Relaxed structures: Sc2ZnAl

Films of Sc2ZnAl with (110) faces were cut to different thicknesses. Each has the bulk's composition, and bare surfaces. The in-plane lattice was held at the bulk's, and all atoms relaxed.

The (110) surface of Sc2ZnAl (Fm-3m), 4.7 Å film, relaxed in PBEsol (GPAW):
8
Lattice="4.7083 0 0 0 6.6586 0 0 0 15.3563" pbc="T T F"
Sc 0 1.682 6.293
Sc 0 4.976 6.293
Al 2.354 0 6.675
Zn 2.354 3.329 6.814
Zn 0 0 8.542
Al 0 3.329 8.681
Sc 2.354 1.647 9.064
Sc 2.354 5.012 9.064

The (110) surface of Sc2ZnAl (Fm-3m), 7.1 Å film, relaxed in PBEsol (GPAW):
12
Lattice="4.7083 0 0 0 6.6586 0 0 0 17.7127" pbc="T T F"
Al 2.354 0 6.398
Sc 0 1.652 6.525
Sc 0 5.006 6.525
Zn 2.354 3.329 6.661
Zn 0 0 8.856
Sc 2.354 1.622 8.856
Al 0 3.329 8.856
Sc 2.354 5.036 8.856
Zn 2.354 3.329 11.052
Sc 0 1.652 11.187
Sc 0 5.006 11.187
Al 2.354 0 11.315

The (110) surface of Sc2ZnAl (Fm-3m), 9.4 Å film, relaxed in PBEsol (GPAW):
16
Lattice="4.7083 0 0 0 6.6586 0 0 0 20.069" pbc="T T F"
Sc 0 1.655 6.426
Sc 0 5.003 6.426
Al 2.354 0 6.486
Zn 2.354 3.329 6.694
Al 0 3.329 8.749
Zn 0 0 8.782
Sc 2.354 1.646 8.95
Sc 2.354 5.012 8.95
Sc 0 1.683 11.119
Sc 0 4.975 11.119
Al 2.354 0 11.32
Zn 2.354 3.329 11.287
Zn 0 0 13.375
Sc 2.354 1.674 13.643
Al 0 3.329 13.583
Sc 2.354 4.985 13.643
